Relaxed structures: ZrTi2N3

Biaxial strain was applied to ZrTi2N3 in the (010) plane. Positive strain is tensile. The atoms and the rest of the lattice relaxed, so that the only stress is the imposed one.

ZrTi2N3 (Immm), -0.5% biaxial strain in the (010) plane, relaxed in PBE (Quantum ESPRESSO):
{"group": "Immm", "cell": {"a": 3.077, "b": 4.399, "c": 9.241}, "sites": [["N", "2b", 0, 0.5, 0.5], ["N", "4j", 0, 0.5, 0.175], ["Ti", "4i", 0, 0, 0.1695], ["Zr", "2c", 0, 0, 0.5]]}

ZrTi2N3 (Immm), +0.5% biaxial strain in the (010) plane, relaxed in PBE (Quantum ESPRESSO):
{"group": "Immm", "cell": {"a": 3.108, "b": 4.381, "c": 9.333}, "sites": [["N", "2b", 0, 0.5, 0.5], ["N", "4j", 0, 0.5, 0.1744], ["Ti", "4i", 0, 0, 0.1709], ["Zr", "2c", 0, 0, 0.5]]}

ZrTi2N3 (Immm), +1% biaxial strain in the (010) plane, relaxed in PBE (Quantum ESPRESSO):
{"group": "Immm", "cell": {"a": 3.123, "b": 4.371, "c": 9.38}, "sites": [["N", "2b", 0, 0.5, 0.5], ["N", "4j", 0, 0.5, 0.174], ["Ti", "4i", 0, 0, 0.1717], ["Zr", "2c", 0, 0, 0.5]]}

ZrTi2N3 (Immm), +1% biaxial strain in the (010) plane, other dimensions held, relaxed in PBE (Quantum ESPRESSO):
{"group": "Immm", "cell": {"a": 3.123, "b": 4.39, "c": 9.38}, "sites": [["N", "2b", 0, 0.5, 0.5], ["N", "4j", 0, 0.5, 0.1741], ["Ti", "4i", 0, 0, 0.1715], ["Zr", "2c", 0, 0, 0.5]]}
